Relaxed structures: CdSe

Superlattices of CdSe and HgSe were built with (001) interfaces. Each has n planes of Cd and then n of Hg, and n was varied. Each stands free: its atoms and lattice relaxed, so the two kinds of layer share one in-plane lattice. The two pure crystals are given unstrained, in the same structure.

CdSe (F-43m), relaxed in r2SCAN (VASP):
{"group": "F-43m", "cell": {"a": 6.138}, "sites": [["Cd", "4a", 0, 0, 0], ["Se", "4c", 0.25, 0.25, 0.25]]}

CdSe (F-43m), relaxed in vdW-DF3-opt2 (Quantum ESPRESSO):
{"group": "F-43m", "cell": {"a": 6.146}, "sites": [["Cd", "4a", 0, 0, 0], ["Se", "4c", 0.25, 0.25, 0.25]]}

CdSe (F-43m), relaxed in SCAN (VASP):
{"group": "F-43m", "cell": {"a": 6.125}, "sites": [["Cd", "4a", 0, 0, 0], ["Se", "4c", 0.25, 0.25, 0.25]]}

CdHgSe2 (P-4m2), 1 + 1 superlattice, relaxed in r2SCAN (VASP):
{"group": "P-4m2", "cell": {"a": 4.366, "c": 6.147}, "sites": [["Cd", "1c", 0.5, 0.5, 0.5], ["Hg", "1a", 0, 0, 0], ["Se", "2g", 0, 0.5, 0.7469]]}

CdHgSe2 (P-4m2), 1 + 1 superlattice, relaxed in PBEsol (VASP):
{"group": "P-4m2", "cell": {"a": 4.331, "c": 6.105}, "sites": [["Cd", "1c", 0.5, 0.5, 0.5], ["Hg", "1a", 0, 0, 0], ["Se", "2g", 0, 0.5, 0.7472]]}

CdHgSe2 (P-4m2), 1 + 1 superlattice, relaxed in LDA (GPAW):
{"group": "P-4m2", "cell": {"a": 4.273, "c": 6.027}, "sites": [["Cd", "1c", 0.5, 0.5, 0.5], ["Hg", "1a", 0, 0, 0], ["Se", "2g", 0, 0.5, 0.7458]]}

CdHgSe2 (P-4m2), 1 + 1 superlattice, relaxed in vdW-DF3-opt2 (Quantum ESPRESSO):
{"group": "P-4m2", "cell": {"a": 4.373, "c": 6.164}, "sites": [["Cd", "1c", 0.5, 0.5, 0.5], ["Hg", "1a", 0, 0, 0], ["Se", "2g", 0, 0.5, 0.7464]]}

CdHgSe2 (P-4m2), 1 + 1 superlattice, relaxed in SCAN (VASP):
{"group": "P-4m2", "cell": {"a": 4.338, "c": 6.141}, "sites": [["Cd", "1c", 0.5, 0.5, 0.5], ["Hg", "1a", 0, 0, 0], ["Se", "2g", 0, 0.5, 0.7479]]}

CdHgSe2 (P-4m2), 2 + 2 superlattice, relaxed in r2SCAN (VASP):
{"group": "P-4m2", "cell": {"a": 4.364, "c": 12.304}, "sites": [["Cd", "2g", 0, 0.5, 0.6238], ["Hg", "2g", 0, 0.5, 0.1262], ["Se", "1a", 0, 0, 0], ["Se", "1d", 0, 0, 0.5], ["Se", "2f", 0.5, 0.5, 0.2528]]}

CdHgSe2 (P-4m2), 2 + 2 superlattice, relaxed in PBEsol (VASP):
{"group": "P-4m2", "cell": {"a": 4.33, "c": 12.218}, "sites": [["Cd", "2g", 0, 0.5, 0.6238], ["Hg", "2g", 0, 0.5, 0.1262], ["Se", "1a", 0, 0, 0], ["Se", "1d", 0, 0, 0.5], ["Se", "2f", 0.5, 0.5, 0.2526]]}

CdHgSe2 (P-4m2), 2 + 2 superlattice, relaxed in SCAN (VASP):
{"group": "P-4m2", "cell": {"a": 4.339, "c": 12.276}, "sites": [["Cd", "2g", 0, 0.5, 0.6244], ["Hg", "2g", 0, 0.5, 0.1262], ["Se", "1a", 0, 0, 0], ["Se", "1d", 0, 0, 0.5], ["Se", "2f", 0.5, 0.5, 0.2517]]}

CdHgSe2 (P-4m2), 3 + 3 superlattice, relaxed in r2SCAN (VASP):
{"group": "P-4m2", "cell": {"a": 4.364, "c": 18.461}, "sites": [["Cd", "1d", 0, 0, 0.5], ["Cd", "2f", 0.5, 0.5, 0.3349], ["Hg", "1b", 0.5, 0.5, 0], ["Hg", "2e", 0, 0, 0.1683], ["Se", "2g", 0, 0.5, 0.0842], ["Se", "2g", 0, 0.5, 0.4175], ["Se", "2g", 0, 0.5, 0.7473]]}

CdHgSe2 (P-4m2), 3 + 3 superlattice, relaxed in PBEsol (VASP):
{"group": "P-4m2", "cell": {"a": 4.33, "c": 18.328}, "sites": [["Cd", "1d", 0, 0, 0.5], ["Cd", "2f", 0.5, 0.5, 0.335], ["Hg", "1b", 0.5, 0.5, 0], ["Hg", "2e", 0, 0, 0.1683], ["Se", "2g", 0, 0.5, 0.0841], ["Se", "2g", 0, 0.5, 0.4175], ["Se", "2g", 0, 0.5, 0.7475]]}

CdHgSe2 (P-4m2), 3 + 3 superlattice, relaxed in SCAN (VASP):
{"group": "P-4m2", "cell": {"a": 4.336, "c": 18.446}, "sites": [["Cd", "1d", 0, 0, 0.5], ["Cd", "2f", 0.5, 0.5, 0.3343], ["Hg", "1b", 0.5, 0.5, 0], ["Hg", "2e", 0, 0, 0.1677], ["Se", "2g", 0, 0.5, 0.0838], ["Se", "2g", 0, 0.5, 0.4171], ["Se", "2g", 0, 0.5, 0.7483]]}

HgSe (F-43m), relaxed in vdW-DF3-opt2 (Quantum ESPRESSO):
{"group": "F-43m", "cell": {"a": 6.208}, "sites": [["Hg", "4a", 0, 0, 0], ["Se", "4c", 0.25, 0.25, 0.25]]}

HgSe (F-43m), relaxed in SCAN (VASP):
{"group": "F-43m", "cell": {"a": 6.153}, "sites": [["Hg", "4a", 0, 0, 0], ["Se", "4c", 0.25, 0.25, 0.25]]}
